Crystal record: Sc2AlInSi4O14 (C2)

Sc2AlInSi4O14 was modelled from ScInSi2O7 (C2; itself made from Sc2Si2O7 by substitution) by replacing 50% of the In by Al in an ordered pattern.

r2SCAN: meta-GGA DFT (VASP), gave the structure
PBE0: hybrid DFT (VASP), at the r2SCAN geometry
PBEsol: plane-wave DFT (VASP), relaxed for itself

Computing times, on virtual CPUs of a shared server
Method | k-points | One run
r2SCAN (VASP) | 4×3×3 | not given
r2SCAN (GPAW) | 4×3×3 | 16 min on 8 CPUs
PBEsol (VASP) | 4×3×3 | not given
MS2 (GPAW) | 4×3×3 | 17 min on 8 CPUs
PBE0 (VASP) | 2×2×2 | not given
One run is the wall time to compute the 22-atom cell from scratch, at fixed geometry with those k-points, plus any analysis of its bands, orbitals and charges, which differs between methods.

data_Sc2AlInSi4O14
_symmetry_space_group_name_H-M 'C2'
_symmetry_Int_Tables_number 5
_cell_length_a 10.094
_cell_length_b 8.358
_cell_length_c 6.466
_cell_angle_alpha 90
_cell_angle_beta 116.02
_cell_angle_gamma 90
loop_
_atom_site_label
_atom_site_fract_x
_atom_site_fract_y
_atom_site_fract_z
O1 0.1059 0.3483 0.375
O2 0.3996 0.3384 0.1695
O3 0.1081 0.1604 0.8681
O4 0.3868 0.1653 0.5823
O5 0.2273 0.9642 0.2241
O6 0.364 0.4972 0.4733
O7 0.1401 0.5157 0.0351
Si1 0.3008 0.4957 0.0385
Si2 0.2895 0.0013 0.4983
Sc1 0 0.193 0.5
Sc2 0 0.705 0
Al1 0 0.8148 0.5
In1 0 0.314 0

Property | r2SCAN | PBE0 | PBEsol
Band gap (eV) | 4.58 | 6.61 | 4.01
Formation energy (eV/atom) | n/a | n/a | −2.946
Volume per atom (Å³) | 11.14 | n/a | 11.15
Bulk modulus (GPa) | n/a | n/a | 165

In r2SCAN the gap is indirect; the valence edge is mainly O p.

At 0 K, PBEsol finds no imaginary vibration at the zone centre, though the machine-learned potential SevenNet-0 finds it unstable against strain. Its r2SCAN energy of mixing from ScInSi2O7 and ScAlSi2O7 in the C2 structure is +15 meV/atom.